Cubic CsLi3Nb4S12 from first principles

This crystal was modelled from KLi3Ta4O12 (Im-3) by replacing K by Cs, then replacing O by S, then replacing Ta by Nb.

How was it computed?
Structure relaxed by HSE06 in the program VASP. Relaxed separately: r2SCAN (VASP) and the machine-learned potential MACE-MPA-0.

Computing times, on virtual CPUs of a shared Intel Xeon server
Method | k-points | One run
HSE06 (VASP) | 2×2×2 | not given
r2SCAN (VASP) | 3×3×3 | not given
TM (VASP) | 3×3×3 | not given
SCAN (VASP) | 3×3×3 | not given
PBE0 (Quantum ESPRESSO) | 2×2×2 | 7.9 min on 16 CPUs
MACE-MPA-0 | n/a | under 1 s on 1 CPU
PBEsol+DMFT (w2dynamics) | 6×6×6 | not given
One run is the wall time to compute the 20-atom cell from scratch, at fixed geometry with those k-points, plus any analysis of its bands, orbitals and charges, which differs between methods. Semilocal runs correct the energies, forces and stresses of HSE06 (VASP) for a coarse k-mesh, and a single run's time leaves them out. DMFT's k-points and times are for primitive cells, which can have fewer atoms, and one run covers its bands and all the iterations of its loop.

A machine-learned potential finds that this structure, once disturbed, distorts and gains at least 29 meV per atom. The formation energy's elemental references include the S8 molecule. The HSE06 k-mesh is coarse, which can put its gap about 0.05 eV off.

Where are the atoms?
data_CsLi3Nb4S12
_symmetry_space_group_name_H-M 'Im-3'
_symmetry_Int_Tables_number 204
_cell_length_a 9.236
_cell_length_b 9.236
_cell_length_c 9.236
_cell_angle_alpha 90
_cell_angle_beta 90
_cell_angle_gamma 90
loop_
_atom_site_label
_atom_site_fract_x
_atom_site_fract_y
_atom_site_fract_z
Li1 0 0 0.5
S1 0 0.3089 0.1893
Cs1 0 0 0
Nb1 0.25 0.25 0.25

What does the calculation predict?
Method | Band gap (eV) | Formation energy (eV/atom) | Volume per atom (Å³) | Bulk modulus (GPa)
HSE06 | 0.29 | −0.975 | 19.70 | n/a
r2SCAN | 0.12 | −1.106 | 20.05 | n/a
MACE-MPA-0 | n/a | −0.835 | 20.66 | 57

The HSE06 gap is so narrow that the bands may be crossed or inverted. PBE0 typically makes a semiconductor's gap 0.5 eV too wide. The hybrid PBE0 in the program Quantum ESPRESSO disagrees on the band gap, giving 0.87 eV. G0W0@r2SCAN in the program VASP has no result, as it needs a gap in the underlying bands, and they have none. Dynamical mean-field theory (PBEsol+DMFT in w2dynamics; U = 3 eV and J = 0.48 eV on Nb d; a static U of 3 eV on S p) describes the paramagnet at 600 K. Such results depend on U and J, and some true Mott insulators stay metals. The paramagnet is a semimetal, or has a gap too narrow to survive at this temperature. It has no large unscreened d moment.

What is known of its stability?
At 0 K, MACE-MPA-0 finds it unstable, with imaginary vibration at the zone centre (down to 141i cm⁻¹).